Relaxed structures: Sn

The amount of P in Sn was varied, by putting it in place of one Sn atom (site 1 of 2) in cells of 32 and 8 atoms. In each cell the atoms and the lattice relaxed.

Sn (P63/mmc), relaxed in revPBE (VASP):
{"group": "P6_3/mmc", "cell": {"a": 4.736, "c": 15.494}, "sites": [["Sn", "4e", 0, 0, 0.0934], ["Sn", "4f", "1/3", "2/3", 0.1557]]}

Sn (P63/mmc), relaxed in AM05 (SIESTA):
{"group": "P6_3/mmc", "cell": {"a": 4.649, "c": 15.215}, "sites": [["Sn", "4e", 0, 0, 0.0934], ["Sn", "4f", "1/3", "2/3", 0.1559]]}

P substituting for Sn (site 1 of 2) in Sn (P63/mmc), 3.12% P, relaxed in revPBE (VASP):
{"group": "P3m1", "cell": {"a": 9.453, "c": 15.375}, "sites": [["P", "1a", 0, 0, 0.4062], ["Sn", "1a", 0, 0, 0.0919], ["Sn", "1a", 0, 0, 0.581], ["Sn", "1a", 0, 0, 0.9053], ["Sn", "1b", "1/3", "2/3", 0.657], ["Sn", "1b", "1/3", "2/3", 0.846], ["Sn", "1c", "2/3", "1/3", 0.1567], ["Sn", "1c", "2/3", "1/3", 0.3456], ["Sn", "3d", 0, 0.5, 0.0951], ["Sn", "3d", 0.001, 0.5005, 0.5939], ["Sn", "3d", 0.1598, 0.3195, 0.3487], ["Sn", "3d", 0.1651, 0.3302, 0.1574], ["Sn", "3d", 0.3313, 0.1656, 0.6519], ["Sn", "3d", 0.3316, 0.1658, 0.8427], ["Sn", "3d", 0.5004, 0.0008, 0.9062], ["Sn", "3d", 0.5005, 0.001, 0.4075]]}

P substituting for Sn (site 1 of 2) in Sn (P63/mmc), 3.12% P, relaxed in AM05 (SIESTA):
{"group": "P3m1", "cell": {"a": 9.287, "c": 15.09}, "sites": [["P", "1a", 0, 0, 0.4054], ["Sn", "1a", 0, 0, 0.0927], ["Sn", "1a", 0, 0, 0.5815], ["Sn", "1a", 0, 0, 0.9058], ["Sn", "1b", "1/3", "2/3", 0.6569], ["Sn", "1b", "1/3", "2/3", 0.8458], ["Sn", "1c", "2/3", "1/3", 0.1567], ["Sn", "1c", "2/3", "1/3", 0.3455], ["Sn", "3d", 0, 0.5, 0.095], ["Sn", "3d", 0.0009, 0.5005, 0.5941], ["Sn", "3d", 0.1604, 0.3209, 0.3484], ["Sn", "3d", 0.1655, 0.3309, 0.1575], ["Sn", "3d", 0.3309, 0.1655, 0.6522], ["Sn", "3d", 0.3316, 0.1658, 0.8428], ["Sn", "3d", 0.5002, 0.0005, 0.4072], ["Sn", "3d", 0.5004, 0.0008, 0.906]]}

P substituting for Sn (site 1 of 2) in Sn (P63/mmc), 12.5% P, relaxed in PBEsol (Quantum ESPRESSO):
8
Lattice="-2.2966 3.9779 0 -2.2966 -3.9779 0 0 0 14.3026" pbc="T T T"
Sn 0 0 1.471
Sn -2.297 -1.326 2.416
Sn -2.297 -1.326 5.272
P 0 0 5.706
Sn 0 0 8.24
Sn -2.297 1.326 9.154
Sn -2.297 1.326 11.993
Sn 0 0 12.957

P substituting for Sn (site 1 of 2) in Sn (P63/mmc), 12.5% P, relaxed in revPBE (VASP):
8
Lattice="-2.3551 4.0792 0 -2.3551 -4.0792 0 0 0 14.7762" pbc="T T T"
Sn 0 0 1.493
Sn -2.355 -1.36 2.469
Sn -2.355 -1.36 5.419
P 0 0 5.945
Sn 0 0 8.53
Sn -2.355 1.36 9.477
Sn -2.355 1.36 12.395
Sn 0 0 13.376

P substituting for Sn (site 1 of 2) in Sn (P63/mmc), 12.5% P, relaxed in AM05 (SIESTA):
8
Lattice="-2.3173 4.0137 0 -2.3173 -4.0137 0 0 0 14.471" pbc="T T T"
Sn 0 0 1.475
Sn -2.317 -1.338 2.424
Sn -2.317 -1.338 5.31
P 0 0 5.795
Sn 0 0 8.356
Sn -2.317 1.338 9.279
Sn -2.317 1.338 12.142
Sn 0 0 13.103
